Relaxed structures from a DFT study of B on Sb's site in Sb2Se3 (Pnma)

They can include metastable forms and reference structures, such as a clean host or a free molecule. Learned potentials proposed many of the starting structures, and made any amorphous part.

A periodic cell (BSb23Se36, charge -1, net moment 1 μB), relaxed in DD-RSH-CAM:
60
Lattice="0 0 -11.609 0 -11.9659 0 -12.0115 0 0" pbc="T T T"
B -11.449 -10.94 -11.209
Sb -4.26 -8.94 -11.079
Sb -4.26 -4.956 -11.109
Sb -4.258 -0.975 -11.077
Se -10.487 -9.265 -10.925
Se -10.534 -5.049 -10.905
Se -10.477 -0.63 -10.923
Se -6.626 -4.979 -10.053
Se -6.625 -8.971 -10.03
Se -6.626 -0.979 -10.035
Sb -11.8 -7.055 -9.762
Sb -11.788 -3.004 -9.785
Se -3.478 -10.952 -9.297
Se -3.492 -6.962 -9.295
Se -3.492 -2.973 -9.296
Se -9.584 -7.038 -8.107
Se -9.582 -2.991 -8.099
Se -9.581 -10.974 -7.968
Sb -5.64 -10.926 -7.743
Sb -5.639 -6.947 -7.707
Sb -5.64 -2.94 -7.71
Se -0.708 -4.971 -7.23
Se -0.667 -1 -7.154
Se -0.661 -8.935 -7.139
Se -4.471 -8.929 -6.374
Sb -10.278 -5.021 -6.409
Se -4.487 -4.939 -6.366
Se -4.468 -0.958 -6.37
Sb -10.217 -9.077 -6.284
Sb -10.229 -0.944 -6.309
Sb -1.691 -10.934 -5.388
Sb -1.735 -6.964 -5.342
Sb -1.737 -2.922 -5.336
Se -7.485 -11.003 -5.068
Se -7.536 -7.014 -5.102
Se -7.541 -3.018 -5.1
Se -11.366 -10.96 -4.268
Se -11.443 -6.928 -4.161
Se -11.436 -3.017 -4.172
Sb -6.394 -5.013 -3.779
Sb -6.355 -9.009 -3.712
Sb -6.351 -1.03 -3.721
Se -2.514 -8.978 -3.498
Se -2.577 -4.953 -3.492
Se -2.493 -0.942 -3.481
Se -8.505 -8.972 -2.17
Se -8.5 -1.007 -2.166
Sb -0.311 -8.808 -2.124
Se -8.528 -4.989 -2.15
Sb -0.408 -4.953 -2.059
Sb -0.268 -1.078 -2.127
Se -5.343 -10.961 -1.457
Se -5.381 -6.967 -1.395
Se -5.387 -2.992 -1.389
Se -1.515 -6.978 -0.583
Se -1.48 -2.928 -0.577
Se -1.219 -10.964 -0.465
Sb -7.726 -10.995 -0.377
Sb -7.742 -6.987 -0.366
Sb -7.747 -3.021 -0.361

A periodic cell (BSb23Se36, charge -2), relaxed in DD-RSH-CAM:
60
Lattice="0 0 -11.609 0 -11.9659 0 -12.0115 0 0" pbc="T T T"
B -11.352 -10.964 -11.326
Se -10.441 -4.967 -11.161
Se -10.526 -9.241 -11.111
Sb -4.325 -8.984 -11.132
Sb -4.267 -4.961 -11.065
Sb -4.323 -0.944 -11.134
Se -10.511 -0.701 -11.052
Sb -0.292 -6.478 -10.152
Se -6.659 -4.977 -10.068
Sb -0.345 -3.512 -10.098
Se -6.678 -0.99 -10.058
Se -6.675 -8.959 -10.05
Se -3.518 -10.95 -9.342
Se -3.534 -6.969 -9.317
Se -3.545 -2.968 -9.313
Se -9.548 -10.954 -8.098
Se -9.568 -6.99 -8.148
Se -9.518 -3.007 -8.134
Sb -5.664 -10.921 -7.745
Sb -5.702 -6.941 -7.689
Sb -5.711 -2.936 -7.665
Se -0.64 -8.976 -7.165
Se -0.628 -0.97 -7.204
Se -0.624 -5.003 -7.114
Sb -10.107 -4.999 -6.475
Sb -10.156 -0.992 -6.465
Sb -10.151 -8.999 -6.444
Se -4.461 -8.925 -6.418
Se -4.484 -4.933 -6.4
Se -4.454 -0.943 -6.414
Sb -1.656 -10.961 -5.407
Sb -1.718 -7.048 -5.405
Sb -1.704 -2.926 -5.426
Se -7.46 -10.998 -5.09
Se -7.47 -7.02 -5.106
Se -7.47 -3.007 -5.099
Se -11.381 -10.953 -4.202
Se -11.443 -6.968 -4.181
Se -11.423 -2.987 -4.22
Sb -6.332 -5.018 -3.764
Sb -6.317 -9.028 -3.699
Sb -6.318 -1 -3.701
Se -2.578 -4.955 -3.619
Se -2.533 -8.992 -3.516
Se -2.513 -0.972 -3.51
Sb -0.358 -4.962 -2.314
Se -8.499 -8.981 -2.214
Sb -0.277 -8.921 -2.17
Se -8.508 -4.982 -2.213
Se -8.505 -0.998 -2.206
Sb -0.263 -1.038 -2.172
Se -5.438 -10.957 -1.404
Se -5.404 -6.972 -1.428
Se -5.402 -2.985 -1.424
Se -1.641 -6.908 -0.787
Se -1.63 -3.005 -0.758
Se -1.199 -10.984 -0.502
Sb -7.768 -7.009 -0.401
Sb -7.762 -3 -0.391
Sb -7.933 -10.999 -0.314
